Relaxed structures: Sc12MnCoTe4

Hydrostatic pressure was applied to Sc12MnCoTe4. The atoms and the lattice relaxed at each pressure.

Sc12MnCoTe4 (P-62m), at 2 GPa, relaxed in PBEsol (VASP):
{"group": "P-62m", "cell": {"a": 7.569, "c": 7.417}, "sites": [["Co", "1b", 0, 0, 0.5], ["Mn", "1a", 0, 0, 0], ["Sc", "3f", 0, 0.6134, 0], ["Sc", "3g", 0, 0.6117, 0.5], ["Sc", "6i", 0, 0.235, 0.2504], ["Te", "4h", "1/3", "2/3", 0.251]]}

Sc12MnCoTe4 (P-62m), at 4 GPa, relaxed in PBEsol (VASP):
{"group": "P-62m", "cell": {"a": 7.518, "c": 7.351}, "sites": [["Co", "1b", 0, 0, 0.5], ["Mn", "1a", 0, 0, 0], ["Sc", "3f", 0, 0.6124, 0], ["Sc", "3g", 0, 0.6111, 0.5], ["Sc", "6i", 0, 0.2358, 0.2504], ["Te", "4h", "1/3", "2/3", 0.2509]]}

Sc12MnCoTe4 (P-62m), at 6 GPa, relaxed in PBEsol (VASP):
{"group": "P-62m", "cell": {"a": 7.472, "c": 7.291}, "sites": [["Co", "1b", 0, 0, 0.5], ["Mn", "1a", 0, 0, 0], ["Sc", "3f", 0, 0.6117, 0], ["Sc", "3g", 0, 0.6106, 0.5], ["Sc", "6i", 0, 0.2365, 0.2503], ["Te", "4h", "1/3", "2/3", 0.2509]]}

Sc12MnCoTe4 (P-62m), at 8 GPa, relaxed in PBEsol (VASP):
{"group": "P-62m", "cell": {"a": 7.431, "c": 7.236}, "sites": [["Co", "1b", 0, 0, 0.5], ["Mn", "1a", 0, 0, 0], ["Sc", "3f", 0, 0.6111, 0], ["Sc", "3g", 0, 0.6102, 0.5], ["Sc", "6i", 0, 0.2372, 0.2503], ["Te", "4h", "1/3", "2/3", 0.2509]]}
